HfCrRuAl (F-43m)

The starting structure is a calculated one from the Open Quantum Materials Database.

We optimised the atoms and lattice with plane-wave r2SCAN in our DFT code, keeping the symmetry. We then ran the hybrid HSE06 (VASP) on the result. For comparison we relaxed it with PBEsol (VASP) and the machine-learned potential SevenNet-0.

Computing times, on virtual CPUs of a shared AMD EPYC server
Method | k-points | One run
r2SCAN (our DFT code) | 8×8×8 | 32 s on 1 CPU
r2SCAN (GPAW) | 8×8×8 | not given
PBEsol (VASP) | 8×8×8 | not given
rSCAN (VASP) | 8×8×8 | not given
r2SCAN+SOC (VASP) | 8×8×8 | not given
r2SCAN-L (VASP) | 8×8×8 | not given
HSE06 (VASP) | 5×5×5 | not given
r2SCANh (our DFT code) | 5×5×5 | 46 s on 2 CPUs
SevenNet-0 | n/a | under 1 s on 1 CPU
PBEsol+DMFT (w2dynamics) | 14×14×14 | not given
One run is the wall time to compute the 4-atom cell from scratch, at fixed geometry with those k-points, plus any analysis of its bands, orbitals and charges, which differs between methods. DMFT's k-points and times are for primitive cells, which can have fewer atoms, and one run covers its bands and all the iterations of its loop.

Bulk HfCrRuAl was computed with parallel spins. At its relaxed geometry under PBEsol, the lower of two antiparallel starts ends about 50 meV per magnetic atom higher, and no other order was tried. A review of the runs doubts the spin moment per atom from PBEsol (VASP), as the k-mesh, or the interpolation on it, may be too coarse.

Property | r2SCAN | HSE06 | PBEsol | SevenNet-0
Band gap (eV) | 0.26 | 0.59 | 0.00 | n/a
Formation energy (eV/atom) | −0.574 | n/a | −0.412 | −0.503
Spin moment per atom (μB) | 0.75 | 0.75 | 0.75 | n/a
Volume per atom (Å³) | 15.47 | n/a | 15.04 | 15.06
Bulk modulus (GPa) | n/a | n/a | 179 | 184
Shear modulus (GPa) | n/a | n/a | 101 | 40
Debye temperature from elasticity (K) | n/a | n/a | 428 | 276
Highest TO phonon at Γ (cm⁻¹) | n/a | n/a | 305 | 296

The r2SCAN gap is so narrow that the bands may be crossed or inverted. Dynamical mean-field theory (PBEsol+DMFT in w2dynamics; U = 4.5 eV and J = 0.7 eV on Cr d; U = 4.7 eV and J = 0.62 eV on Ru d) describes the paramagnet at 600 K. Such results depend on U and J, and a gap is typically 0.6 eV off. The paramagnet is an insulator, whose states are 45% Cr and Ru d just below the gap and 81% just above. It has a gap of about 0.4 eV and unscreened d moments of up to 3.1 μB.

At 0 K, PBEsol finds no imaginary vibration at the zone centre.

data_HfCrRuAl
_symmetry_space_group_name_H-M 'F-43m'
_symmetry_Int_Tables_number 216
_cell_length_a 6.278
_cell_length_b 6.278
_cell_length_c 6.278
_cell_angle_alpha 90
_cell_angle_beta 90
_cell_angle_gamma 90
loop_
_atom_site_label
_atom_site_fract_x
_atom_site_fract_y
_atom_site_fract_z
Al1 0 0 0.5
Cr1 0.25 0.25 0.25
Ru1 0.25 0.25 0.75
Hf1 0 0 0